Crystal record: AgAuSSe (R3m)

The starting structure is that of AgSe (F-43m), with 1/2 of the Ag replaced by Au and 1/2 of the Se replaced by S in one ordered arrangement.

VASP relaxed the cell in LDA, with PBE PAW potentials (S, Se, Ag, Au), a 450 eV cutoff, Gaussian smearing of 0.1 eV. A copy was also relaxed with the machine-learned potential PET-OMat-S.

Computing times, on virtual CPUs of a shared server
Method | k-points | One run
LDA (VASP) | 10×10×10 | not given
rSCAN (GPAW) | 10×10×10 | 9.9 min on 4 CPUs
PET-OMat-S | n/a | under 1 s on 1 CPU
One run is the wall time to compute the 4-atom cell from scratch, at fixed geometry with those k-points, plus any analysis of its bands, orbitals and charges, which differs between methods.

The density of states is a broadened average over interpolated bands, and can be 20% or more from the value at the Fermi level itself. The formation energy's elemental references include the S8 molecule. The Fermi velocity is from interpolated bands, which at times puts it 10 to 20% too low.

The crystal is trigonal (R3m). Its primitive cell in POSCAR format:
AgAuSSe
1.0
1.9904 3.4476 0
-1.9904 3.4476 0
0 -2.2984 6.5855
S Se Ag Au
1 1 1 1
Direct
0.6256 0.6256 0.8767
0.1229 0.1229 0.3686
0.9943 0.9943 0.983
0.5073 0.5073 0.5218

At 0 K, LDA finds no imaginary vibration at the zone centre, though PET-OMat-S finds almost no stiffness against one strain. In LDA it is unstable against its elements.

Formation energy (eV/atom): LDA gives 0.105, PET-OMat-S gives 0.096
Volume per atom (Å³): LDA gives 22.60, PET-OMat-S gives 24.65
Density of states at E_F (states/eV per atom): LDA gives 0.77
Highest phonon at Γ (cm⁻¹): LDA gives 287, PET-OMat-S gives 254
Mean Fermi velocity (10⁵ m/s): LDA gives 4.9

It has no band gap in LDA.